Relaxed structures: TaMo3S6Se2

In TaMo3S6Se2, one S atom in 12 (site 2 of 6) was replaced by N, Cl or Br. All runs used one cell of 24 atoms, in which the atoms and the lattice relaxed.

N substituting for S (site 2 of 6) in TaMo3S6Se2 (Pm), 1 in 12, relaxed in PBE+D3(BJ):
24
Lattice="-5.5516 3.2116 -0.015 5.5516 3.2116 0.015 -0.0317 -3.2116 -12.2249" pbc="T T T"
Se -1.825 -0.009 -10.845
Se 3.726 0.009 -10.83
S 0.944 -1.606 -10.67
S 0.945 1.606 -10.673
Mo -0.89 -1.606 -9.123
Mo -3.7 0 -9.142
Mo 1.852 0 -9.127
Mo -0.893 1.606 -9.132
S -1.844 0 -7.617
S -4.603 1.606 -7.584
S 0.945 1.606 -7.578
S -1.844 3.212 -7.617
Se -0.949 1.606 -4.868
Se 4.606 1.606 -4.698
S 1.794 0.012 -4.511
S 1.794 3.2 -4.511
Mo 0.807 1.606 -2.986
Ta -1.857 3.155 -2.95
Mo 0.895 4.817 -2.983
Ta 3.694 3.268 -2.935
N -0.98 1.606 -2.052
S -3.798 3.226 -1.43
S 1.753 3.197 -1.415
S -0.951 4.817 -1.422

Cl substituting for S (site 2 of 6) in TaMo3S6Se2 (Pm), 1 in 12, relaxed in PBE+D3(BJ):
24
Lattice="-5.5725 3.2144 0.0088 5.5725 3.2144 -0.0088 0.0208 -3.2144 -12.2468" pbc="T T T"
Se -1.847 0.003 -10.84
Se 3.725 -0.003 -10.848
S 0.94 -1.607 -10.683
S 0.94 1.607 -10.687
Mo -0.897 -1.607 -9.134
Mo -3.718 -0.001 -9.133
Mo 1.854 0.001 -9.142
Mo -0.895 1.607 -9.135
S -1.845 0.001 -7.618
S -4.622 1.607 -7.58
S 0.95 1.607 -7.587
S -1.845 3.213 -7.618
Se -0.903 1.607 -4.756
Se 4.661 1.607 -4.813
S 1.845 0.01 -4.624
S 1.845 3.205 -4.624
Mo 0.979 1.607 -3.055
Ta -1.885 3.243 -3.054
Ta 3.688 3.186 -3.063
Mo 0.95 4.822 -3.066
S -3.731 3.206 -1.475
S 1.841 3.222 -1.484
S -0.887 4.822 -1.492
Cl -0.894 1.607 -1.449

Br substituting for S (site 2 of 6) in TaMo3S6Se2 (Pm), 1 in 12, relaxed in PBE+D3(BJ):
24
Lattice="-5.5872 3.2225 0.0228 5.5872 3.2225 -0.0228 0.0514 -3.2225 -12.3259" pbc="T T T"
Se -1.852 0.008 -10.872
Se 3.735 -0.008 -10.895
S 0.95 -1.611 -10.722
S 0.947 1.611 -10.729
Mo -0.892 -1.611 -9.176
Mo -3.721 -0.002 -9.163
Mo 1.866 0.002 -9.186
Mo -0.888 1.611 -9.173
S -1.838 0 -7.658
S -1.838 3.222 -7.658
S -4.625 1.611 -7.612
S 0.964 1.611 -7.631
Se 4.694 1.611 -4.879
Se -0.885 1.611 -4.787
S 1.866 0.006 -4.682
S 1.866 3.217 -4.682
Mo 1.017 1.611 -3.107
Ta 3.715 3.184 -3.127
Ta -1.873 3.261 -3.104
Mo 0.973 4.834 -3.121
S -3.712 3.212 -1.52
S 1.875 3.233 -1.542
S -0.864 4.834 -1.543
Br -0.862 1.611 -1.341
